Relaxed structures: Ba2CaAl2As4

In Ba2CaAl2As4, every Ca atom was replaced by Mg or Sr. Each began in the structure of Ba2CaAl2As4, and the atoms and the lattice relaxed within its symmetry.

Ba2CaAl2As4 (C2/m), relaxed in LDA (Quantum ESPRESSO):
{"group": "C2/m", "cell": {"a": 15.577, "b": 4.085, "c": 7.614, "beta": 109.27}, "sites": [["Al", "4i", 0.1693, 0.5, 0.9779], ["As", "4i", 0.0221, 0.5, 0.7465], ["As", "4i", 0.2101, 0, 0.1846], ["Ba", "4i", 0.1246, 0, 0.5477], ["Ca", "2a", 0, 0, 0]]}

Ba2MgAl2As4 (C2/m), relaxed in LDA (Quantum ESPRESSO):
{"group": "C2/m", "cell": {"a": 15.464, "b": 4.009, "c": 7.439, "beta": 108.54}, "sites": [["Al", "4i", 0.1681, 0.5, 0.9837], ["As", "4i", 0.0173, 0.5, 0.7629], ["As", "4i", 0.2127, 0, 0.1922], ["Ba", "4i", 0.1224, 0, 0.5439], ["Mg", "2a", 0, 0, 0]]}

Ba2SrAl2As4 (C2/m), relaxed in LDA (Quantum ESPRESSO):
{"group": "C2/m", "cell": {"a": 15.968, "b": 4.131, "c": 7.719, "beta": 110.21}, "sites": [["Al", "4i", 0.171, 0.5, 0.975], ["As", "4i", 0.0273, 0.5, 0.7362], ["As", "4i", 0.2119, 0, 0.1822], ["Ba", "4i", 0.1257, 0, 0.5461], ["Sr", "2a", 0, 0, 0]]}

Ba2SrAl2As4 (C2/m), held on the lattice of Ba2CaAl2As4, relaxed in LDA (Quantum ESPRESSO):
{"group": "C2/m", "cell": {"a": 15.577, "b": 4.085, "c": 7.614, "beta": 109.27}, "sites": [["Al", "4i", 0.1704, 0.5, 0.9759], ["As", "4i", 0.0261, 0.5, 0.7342], ["As", "4i", 0.2109, 0, 0.1846], ["Ba", "4i", 0.1274, 0, 0.5447], ["Sr", "2a", 0, 0, 0]]}
